Relaxed structures: CaScS2

In CaScS2, one Ca atom in 7 was replaced by Mg or Cd. All runs used one cell of 28 atoms, in which the atoms and the lattice relaxed.

Mg substituting for Ca in CaScS2 (R-3m), 1 in 7, relaxed in r2SCAN:
{"group": "R-3", "cell": {"a": 10.016, "c": 18.997}, "sites": [["Ca", "18f", 0.0489, 0.8094, 0.6664], ["Mg", "3a", 0, 0, 0], ["S", "6c", 0, 0, 0.2447], ["S", "18f", 0.0452, 0.8175, 0.9129], ["S", "18f", 0.0485, 0.8094, 0.423], ["Sc", "3b", 0, 0, 0.5], ["Sc", "18f", 0.0463, 0.8081, 0.1678]]}

Mg substituting for Ca in CaScS2 (R-3m), 1 in 7, relaxed in PBEsol:
{"group": "R-3", "cell": {"a": 9.888, "c": 18.818}, "sites": [["Ca", "18f", 0.0489, 0.8093, 0.6664], ["Mg", "3a", 0, 0, 0], ["S", "6c", 0, 0, 0.2447], ["S", "18f", 0.045, 0.8174, 0.9124], ["S", "18f", 0.0482, 0.8094, 0.423], ["Sc", "3b", 0, 0, 0.5], ["Sc", "18f", 0.0461, 0.8076, 0.1681]]}

Cd substituting for Ca in CaScS2 (R-3m), 1 in 7, relaxed in r2SCAN:
{"group": "R-3", "cell": {"a": 10.003, "c": 19.386}, "sites": [["Ca", "18f", 0.0504, 0.8074, 0.6663], ["Cd", "3a", 0, 0, 0], ["S", "6c", 0, 0, 0.2461], ["S", "18f", 0.0469, 0.8095, 0.4225], ["S", "18f", 0.047, 0.8129, 0.9081], ["Sc", "3b", 0, 0, 0.5], ["Sc", "18f", 0.0492, 0.8111, 0.1684]]}

Cd substituting for Ca in CaScS2 (R-3m), 1 in 7, relaxed in PBEsol:
{"group": "R-3", "cell": {"a": 9.871, "c": 19.182}, "sites": [["Ca", "18f", 0.0501, 0.8073, 0.6663], ["Cd", "3a", 0, 0, 0], ["S", "6c", 0, 0, 0.2461], ["S", "18f", 0.0466, 0.8093, 0.4226], ["S", "18f", 0.047, 0.814, 0.9083], ["Sc", "3b", 0, 0, 0.5], ["Sc", "18f", 0.0493, 0.8108, 0.1687]]}
